Relaxed structures: SnCl3Br

In SnCl3Br, every Sn atom was replaced by Si, Zr or Hf. Each began in the structure of SnCl3Br, and the atoms and the lattice relaxed within its symmetry.

SnCl3Br (Pmn21), relaxed in r2SCAN+D3(BJ) (our DFT code):
{"group": "Pmn2_1", "cell": {"a": 7.776, "b": 6.702, "c": 6.315}, "sites": [["Br", "2a", 0, 0.1732, 0.8733], ["Cl", "2a", 0, 0.814, 0.3658], ["Cl", "4b", 0.2394, 0.6655, 0.8772], ["Sn", "2a", 0, 0.8308, 0.0014]]}

SnCl3Br (Pmn21), relaxed in HSE06+D3(BJ) (our DFT code):
{"group": "Pmn2_1", "cell": {"a": 7.686, "b": 6.683, "c": 6.297}, "sites": [["Br", "2a", 0, 0.1731, 0.8725], ["Cl", "2a", 0, 0.8162, 0.3654], ["Cl", "4b", 0.2414, 0.6663, 0.8778], ["Sn", "2a", 0, 0.8315, 0.0014]]}

SnCl3Br (Pmn21), relaxed in optB88-vdW (CP2K):
{"group": "Pmn2_1", "cell": {"a": 7.678, "b": 6.674, "c": 6.33}, "sites": [["Br", "2a", 0, 0.18, 0.8701], ["Cl", "2a", 0, 0.8127, 0.3718], ["Cl", "4b", 0.2461, 0.6621, 0.8753], ["Sn", "2a", 0, 0.831, 0.0024]]}

SiCl3Br (Pmn21), relaxed in r2SCAN+D3(BJ) (our DFT code):
{"group": "Pmn2_1", "cell": {"a": 7.672, "b": 6.44, "c": 6.08}, "sites": [["Br", "2a", 0, 0.1404, 0.8893], ["Cl", "2a", 0, 0.8063, 0.3336], ["Cl", "4b", 0.2148, 0.6717, 0.8855], ["Si", "2a", 0, 0.8185, 0.0011]]}

SiCl3Br (Pmn21), relaxed in rVV10 (our DFT code):
{"group": "Pmn2_1", "cell": {"a": 7.541, "b": 6.372, "c": 6.022}, "sites": [["Br", "2a", 0, 0.1496, 0.8867], ["Cl", "2a", 0, 0.8065, 0.3407], ["Cl", "4b", 0.2209, 0.6698, 0.8831], ["Si", "2a", 0, 0.8201, 0.0013]]}

SiCl3Br (Pmn21), relaxed in HSE06+D3(BJ) (our DFT code):
{"group": "Pmn2_1", "cell": {"a": 7.592, "b": 6.435, "c": 6.074}, "sites": [["Br", "2a", 0, 0.1409, 0.8888], ["Cl", "2a", 0, 0.8082, 0.3332], ["Cl", "4b", 0.2167, 0.6731, 0.886], ["Si", "2a", 0, 0.8199, 0.001]]}

ZrCl3Br (Pmn21), relaxed in r2SCAN+D3(BJ) (our DFT code):
{"group": "Pmn2_1", "cell": {"a": 7.763, "b": 6.806, "c": 6.264}, "sites": [["Br", "2a", 0, 0.1623, 0.8718], ["Cl", "2a", 0, 0.8189, 0.3715], ["Cl", "4b", 0.2461, 0.6618, 0.8759], ["Zr", "2a", 0, 0.8189, 0.9997]]}

ZrCl3Br (Pmn21), relaxed in rVV10 (our DFT code):
{"group": "Pmn2_1", "cell": {"a": 7.649, "b": 6.728, "c": 6.177}, "sites": [["Br", "2a", 0, 0.1701, 0.8698], ["Cl", "2a", 0, 0.8201, 0.3794], ["Cl", "4b", 0.2475, 0.3408, 0.3734], ["Zr", "2a", 0, 0.8191, 0.9989]]}

ZrCl3Br (Pmn21), relaxed in HSE06+D3(BJ) (our DFT code):
{"group": "Pmn2_1", "cell": {"a": 7.668, "b": 6.745, "c": 6.22}, "sites": [["Br", "2a", 0, 0.1643, 0.8713], ["Cl", "2a", 0, 0.8205, 0.3725], ["Cl", "4b", 0.248, 0.6625, 0.8756], ["Zr", "2a", 0, 0.8197, 0]]}

HfCl3Br (Pmn21), relaxed in r2SCAN+D3(BJ) (our DFT code):
{"group": "Pmn2_1", "cell": {"a": 7.763, "b": 6.797, "c": 6.284}, "sites": [["Br", "2a", 0, 0.1603, 0.8731], ["Cl", "2a", 0, 0.8178, 0.3669], ["Cl", "4b", 0.243, 0.663, 0.8774], ["Hf", "2a", 0, 0.8199, 0.0002]]}

HfCl3Br (Pmn21), relaxed in rVV10 (our DFT code):
{"group": "Pmn2_1", "cell": {"a": 7.632, "b": 6.716, "c": 6.195}, "sites": [["Br", "2a", 0, 0.1686, 0.8705], ["Cl", "2a", 0, 0.819, 0.3757], ["Cl", "4b", 0.2498, 0.3399, 0.3745], ["Hf", "2a", 0, 0.82, 0.9997]]}

HfCl3Br (Pmn21), relaxed in HSE06+D3(BJ) (our DFT code):
{"group": "Pmn2_1", "cell": {"a": 7.682, "b": 6.756, "c": 6.248}, "sites": [["Br", "2a", 0, 0.1619, 0.8722], ["Cl", "2a", 0, 0.8189, 0.3687], ["Cl", "4b", 0.2455, 0.6629, 0.8769], ["Hf", "2a", 0, 0.8199, 0.0002]]}

HfCl3Br (Pmn21), relaxed in optB88-vdW (CP2K):
{"group": "Pmn2_1", "cell": {"a": 7.525, "b": 6.637, "c": 6.103}, "sites": [["Br", "2a", 0, 0.1711, 0.8698], ["Cl", "2a", 0, 0.8168, 0.3779], ["Cl", "4b", 0.2496, 0.3406, 0.3734], ["Hf", "2a", 0, 0.8197, 0.0003]]}

ZrCl3Br (Pmn21), held on the lattice of SnCl3Br, relaxed in r2SCAN+D3(BJ) (our DFT code):
{"group": "Pmn2_1", "cell": {"a": 7.775, "b": 6.701, "c": 6.315}, "sites": [["Br", "2a", 0, 0.1689, 0.8722], ["Cl", "2a", 0, 0.8205, 0.3697], ["Cl", "4b", 0.246, 0.6634, 0.8761], ["Zr", "2a", 0, 0.8211, 0.0008]]}

ZrCl3Br (Pmn21), held on the lattice of SnCl3Br, relaxed in rVV10 (our DFT code):
{"group": "Pmn2_1", "cell": {"a": 7.63, "b": 6.618, "c": 6.258}, "sites": [["Br", "2a", 0, 0.1762, 0.8699], ["Cl", "2a", 0, 0.8218, 0.3765], ["Cl", "4b", 0.2468, 0.3392, 0.3738], ["Zr", "2a", 0, 0.8209, 0.0009]]}

ZrCl3Br (Pmn21), held on the lattice of SnCl3Br, relaxed in HSE06+D3(BJ) (our DFT code):
{"group": "Pmn2_1", "cell": {"a": 7.69, "b": 6.683, "c": 6.297}, "sites": [["Br", "2a", 0, 0.1682, 0.8719], ["Cl", "2a", 0, 0.8213, 0.3692], ["Cl", "4b", 0.2473, 0.6638, 0.8763], ["Zr", "2a", 0, 0.8213, 0.0012]]}
